Zn3HgSn8 (Pm-3m)

Zn3HgSn8 was modelled from ZnSn2 (Fm-3m) by replacing 25% of the Zn by Cd in an ordered pattern, then replacing Cd by Hg.

r2SCAN: meta-GGA DFT, gave the structure
PBEsol: plane-wave DFT, relaxed for itself
MACE-MPA-0: machine-learned potential, relaxed for itself
HISS: hybrid DFT, relaxed for itself

Computing times, on virtual CPUs of a shared AMD EPYC server
Method | k-points | One run
r2SCAN | 5×5×5 | 26 s on 1 CPU
PBEsol | 5×5×5 | 21 s on 1 CPU
r2SCAN+SOC | 5×5×5 | 35 s on 2 CPUs
HSE06 | 5×5×5 | 29 s on 8 CPUs
HISS | 5×5×5 | 32 s on 8 CPUs
MACE-MPA-0 | n/a | under 1 s on 1 CPU
One run is the wall time to compute the 12-atom cell from scratch, at fixed geometry with those k-points, plus any analysis of its bands, orbitals and charges, which differs between methods.

HISS tends to make a metal's bands too wide and its moments too large, so a GGA is often nearer to measurement. HISS is a doubly range-separated hybrid on PBE, with exact exchange only at middle range. The density of states is a broadened average over interpolated bands, and can be 20% or more from the value at the Fermi level itself.

Property | r2SCAN | PBEsol | MACE-MPA-0 | HISS
Formation energy (eV/atom) | 0.173 | 0.058 | 0.091 | n/a
Volume per atom (Å³) | 25.92 | 25.35 | 26.78 | 25.89
Density of states within 0.4 eV of E_F (states/eV per atom) | 0.30 | 0.33 | n/a | 0.25
Highest phonon at Γ (cm⁻¹) | 136 | 141 | 124 | n/a

It has no band gap in r2SCAN. It has none in HSE06 or HISS either. With 6×6×6 k-points in place of 5×5×5, r2SCAN gives a density of states within 0.4 eV of E_F of 0.35 states/eV per atom.

At 0 K, r2SCAN finds no imaginary vibration at the zone centre, though HISS finds a vibration that is very soft or unstable. In r2SCAN it is unstable against its elements.

The crystal is cubic (Pm-3m). Its primitive cell in extended XYZ format, in Å:
12
Lattice="0 0 6.7758 6.7758 0 0 0 6.7758 0" pbc="T T T"
Hg 0 0 0
Zn 3.388 3.388 0
Zn 0 3.388 3.388
Zn 3.388 0 3.388
Sn 1.75 1.75 1.75
Sn 5.025 5.025 1.75
Sn 1.75 5.025 5.025
Sn 5.025 1.75 5.025
Sn 5.025 5.025 5.025
Sn 1.75 1.75 5.025
Sn 5.025 1.75 1.75
Sn 1.75 5.025 1.75